Relaxed structures: Zr5NO2

The outermost plane of O on both faces of a (110) film of Zr5NO2 was replaced by C, S or Se. The film has 32 atoms in its cell. They relaxed, at the in-plane lattice that an earlier step gave it.

A (110) film of Zr5NO2, about 10 Å thick (on the ordered crystal's own axes), relaxed in PBEsol:
32
Lattice="8.2688 -0.0007 0 -1.9279 5.7895 0 0 0 22.0245" pbc="T T F"
Zr 3.049 3.328 6.607
O 3.637 5.316 6.661
O -0.733 5.216 6.909
Zr 5.669 1.66 6.957
Zr 5.587 4.85 7.487
Zr 0.11 3.504 7.712
Zr 1.774 0.871 8.293
N 2.239 3.131 8.54
N 6.308 3.067 8.55
Zr 2.65 5.352 8.823
Zr 4.273 2.662 9.425
Zr 7.174 1.325 9.667
Zr -1.446 4.434 10.349
O 1.031 0.811 10.452
O 5.135 0.871 10.555
Zr 1.403 3.048 10.58
Zr 3.011 0.444 11.445
O -0.722 2.621 11.47
O 3.383 2.681 11.573
Zr 3.931 4.848 11.676
Zr 5.509 2.166 12.357
Zr 0.141 0.83 12.599
Zr -0.164 3.93 13.202
N 2.175 0.361 13.484
N 6.374 0.424 13.474
Zr 2.64 2.621 13.731
Zr 2.376 5.778 14.313
Zr 5.167 4.432 14.538
Zr 7.014 1.831 15.068
O 3.219 4.066 15.116
Zr 1.364 0.164 15.417
O -1.151 3.965 15.364

A (110) film of Zr5NO2, about 10 Å thick (on the ordered crystal's own axes), relaxed in r2SCAN:
32
Lattice="8.2688 -0.0007 0 -1.9279 5.7895 0 0 0 22.0245" pbc="T T F"
Zr 3.033 3.317 6.535
O 3.639 5.3 6.589
Zr 5.643 1.645 6.9
O -0.727 5.204 6.865
Zr 5.589 4.848 7.427
Zr 0.122 3.491 7.674
Zr 1.781 0.867 8.257
N 2.254 3.135 8.508
N 6.314 3.062 8.512
Zr 2.655 5.36 8.809
Zr 4.278 2.656 9.399
Zr 7.19 1.304 9.633
Zr -1.456 4.443 10.346
O 1.052 0.826 10.47
O 5.158 0.89 10.566
Zr 1.391 3.07 10.573
Zr 3.023 0.422 11.451
O -0.744 2.602 11.458
O 3.362 2.667 11.555
Zr 3.942 4.839 11.679
Zr 5.493 2.188 12.391
Zr 0.135 0.836 12.626
Zr -0.169 3.922 13.215
N 2.159 0.357 13.517
N 6.368 0.429 13.512
Zr 2.633 2.625 13.767
Zr 4.292 0.001 14.35
Zr 5.165 4.433 14.597
Zr 7.04 1.846 15.125
O 3.213 4.077 15.159
O -1.153 3.981 15.436
Zr 1.381 0.175 15.489

A (110) film of Zr5NO2, about 10 Å thick (on the ordered crystal's own axes), with C for the outermost O, relaxed in PBEsol:
32
Lattice="8.2688 -0.0007 0 -1.9279 5.7895 0 0 0 21.8079" pbc="T T F"
Zr 3.047 3.306 6.443
C 3.473 5.341 6.648
Zr 5.764 1.666 6.755
O -0.685 5.247 6.816
Zr 5.609 4.844 7.352
Zr 0.135 3.548 7.671
Zr 1.738 0.904 8.222
N 2.235 3.144 8.421
N 6.321 3.077 8.434
Zr 2.645 5.35 8.702
Zr 4.276 2.646 9.29
Zr 7.168 1.343 9.569
Zr -1.464 4.44 10.238
O 1.007 0.809 10.356
O 5.132 0.873 10.434
Zr 1.404 3.039 10.497
Zr 3.01 0.453 11.311
O -0.718 2.619 11.374
O 3.406 2.683 11.452
Zr 3.95 4.842 11.57
Zr 5.515 2.148 12.239
Zr 0.137 0.846 12.518
Zr -0.159 3.932 13.106
N 2.179 0.349 13.387
N 6.361 0.414 13.374
Zr 2.676 2.588 13.586
Zr 2.351 5.734 14.137
Zr 5.145 4.437 14.456
O 3.171 4.034 14.992
Zr 6.918 1.825 15.053
C -0.987 3.941 15.16
Zr 1.367 0.186 15.365

A (110) film of Zr5NO2, about 10 Å thick (on the ordered crystal's own axes), with C for the outermost O, relaxed in r2SCAN:
32
Lattice="8.2688 -0.0007 0 -1.9279 5.7895 0 0 0 21.8079" pbc="T T F"
Zr 3.047 3.301 6.366
C 3.438 5.338 6.572
Zr 5.761 1.656 6.684
O -0.661 5.232 6.788
Zr 5.611 4.858 7.298
Zr 0.143 3.521 7.644
Zr 1.741 0.898 8.202
N 2.244 3.143 8.38
N 6.325 3.087 8.395
Zr 2.676 5.357 8.671
Zr 4.283 2.64 9.255
Zr 7.187 1.329 9.536
Zr -1.476 4.45 10.242
O 1.03 0.822 10.377
O 5.157 0.89 10.435
Zr 1.386 3.065 10.493
Zr 3.028 0.427 11.314
O -0.744 2.602 11.372
O 3.384 2.67 11.431
Zr 3.962 4.832 11.566
Zr 5.495 2.162 12.272
Zr 0.13 0.852 12.553
Zr -0.19 3.924 13.137
N 2.169 0.349 13.428
N 6.357 0.405 13.413
Zr 2.673 2.594 13.606
Zr 2.342 5.761 14.164
Zr 5.144 4.423 14.51
O 3.147 4.05 15.02
Zr 6.922 1.835 15.124
C -0.952 3.943 15.236
Zr 1.366 0.191 15.442

A (110) film of Zr5NO2, about 10 Å thick (on the ordered crystal's own axes), with S for the outermost O, relaxed in PBEsol:
32
Lattice="8.2688 -0.0007 0 -1.9279 5.7895 0 0 0 21.8079" pbc="T T F"
S 3.348 5.319 6.025
Zr 3.074 2.955 6.489
Zr 5.899 1.821 6.81
O -0.706 5.236 6.814
Zr 5.598 4.855 7.354
Zr 0.159 3.536 7.609
Zr 1.706 0.824 8.281
N 2.242 3.08 8.45
N 6.334 3.114 8.5
Zr 2.631 5.343 8.629
Zr 4.276 2.649 9.294
Zr 7.167 1.335 9.582
Zr -1.464 4.438 10.265
O 1.021 0.83 10.402
O 5.134 0.853 10.405
Zr 1.388 3.072 10.485
Zr 3.026 0.42 11.323
O -0.72 2.639 11.403
O 3.393 2.662 11.406
Zr 3.95 4.844 11.543
Zr 5.515 2.157 12.226
Zr 0.138 0.843 12.513
Zr -0.145 3.939 13.179
N 6.349 0.377 13.308
N 2.172 0.413 13.358
Zr 2.708 2.668 13.527
Zr 2.327 5.746 14.199
Zr 5.157 4.426 14.454
Zr 6.783 1.67 14.998
O 3.192 4.045 14.994
Zr 1.339 0.538 15.319
S -0.862 3.963 15.783

A (110) film of Zr5NO2, about 10 Å thick (on the ordered crystal's own axes), with S for the outermost O, relaxed in r2SCAN:
32
Lattice="8.2688 -0.0007 0 -1.9279 5.7895 0 0 0 21.8079" pbc="T T F"
S 3.346 5.306 5.922
Zr 3.058 2.938 6.418
Zr 5.867 1.821 6.755
O -0.679 5.221 6.789
Zr 5.606 4.863 7.296
Zr 0.171 3.501 7.56
Zr 1.716 0.813 8.261
N 2.255 3.08 8.418
N 6.335 3.105 8.467
Zr 2.645 5.353 8.615
Zr 4.276 2.649 9.267
Zr 7.184 1.309 9.548
Zr -1.476 4.443 10.259
O 1.046 0.844 10.421
O 5.16 0.878 10.421
Zr 1.373 3.098 10.478
Zr 3.041 0.395 11.329
O -0.746 2.614 11.387
O 3.368 2.648 11.387
Zr 3.961 4.839 11.549
Zr 5.498 2.182 12.26
Zr 0.137 0.844 12.54
Zr -0.159 3.929 13.193
N 6.348 0.387 13.341
N 2.159 0.412 13.39
Zr 2.698 2.679 13.547
Zr 2.315 5.78 14.247
Zr 5.148 4.418 14.512
O 3.165 4.061 15.019
Zr 6.816 1.671 15.053
Zr 1.356 0.555 15.39
S -0.86 3.976 15.886

A (110) film of Zr5NO2, about 10 Å thick (on the ordered crystal's own axes), with Se for the outermost O, relaxed in PBEsol:
32
Lattice="8.2688 -0.0007 0 -1.9279 5.7895 0 0 0 21.8079" pbc="T T F"
Se 3.203 5.308 5.829
Zr 3.121 2.831 6.509
Zr 5.964 1.828 6.822
O -0.726 5.237 6.801
Zr 5.578 4.834 7.334
Zr 0.18 3.559 7.598
Zr 1.675 0.812 8.28
N 2.242 3.069 8.444
N 6.346 3.123 8.51
Zr 2.631 5.346 8.636
Zr 4.278 2.65 9.293
Zr 7.166 1.34 9.588
Zr -1.466 4.44 10.26
O 1.019 0.835 10.408
O 5.132 0.843 10.401
Zr 1.389 3.074 10.485
Zr 3.025 0.418 11.322
O -0.718 2.649 11.407
O 3.395 2.658 11.4
Zr 3.952 4.842 11.548
Zr 5.517 2.151 12.22
Zr 0.136 0.842 12.515
Zr -0.145 3.936 13.172
N 6.336 0.369 13.298
N 2.172 0.423 13.364
Zr 2.738 2.68 13.528
Zr 2.306 5.723 14.21
Zr 5.177 4.447 14.474
Zr 6.719 1.663 14.986
O 3.212 4.045 15.006
Zr 1.293 0.661 15.299
Se -0.717 3.974 15.978

A (110) film of Zr5NO2, about 10 Å thick (on the ordered crystal's own axes), with Se for the outermost O, relaxed in r2SCAN:
32
Lattice="8.2688 -0.0007 0 -1.9279 5.7895 0 0 0 21.8079" pbc="T T F"
Se 3.192 5.297 5.731
Zr 3.102 2.819 6.434
Zr 5.928 1.827 6.765
O -0.7 5.224 6.776
Zr 5.586 4.844 7.281
Zr 0.192 3.525 7.547
Zr 1.69 0.799 8.262
N 2.253 3.07 8.411
N 6.344 3.112 8.475
Zr 2.64 5.352 8.623
Zr 4.277 2.65 9.265
Zr 7.181 1.316 9.555
Zr -1.478 4.444 10.252
O 1.043 0.849 10.426
O 5.157 0.87 10.418
Zr 1.374 3.098 10.479
Zr 3.04 0.394 11.329
O -0.743 2.622 11.39
O 3.37 2.644 11.382
Zr 3.964 4.837 11.556
Zr 5.501 2.176 12.253
Zr 0.136 0.842 12.543
Zr -0.154 3.929 13.184
N 6.338 0.38 13.333
N 2.161 0.422 13.397
Zr 2.724 2.693 13.546
Zr 2.294 5.757 14.261
Zr 5.168 4.437 14.527
Zr 6.755 1.664 15.043
O 3.186 4.058 15.032
Zr 1.311 0.674 15.374
Se -0.706 3.984 16.077
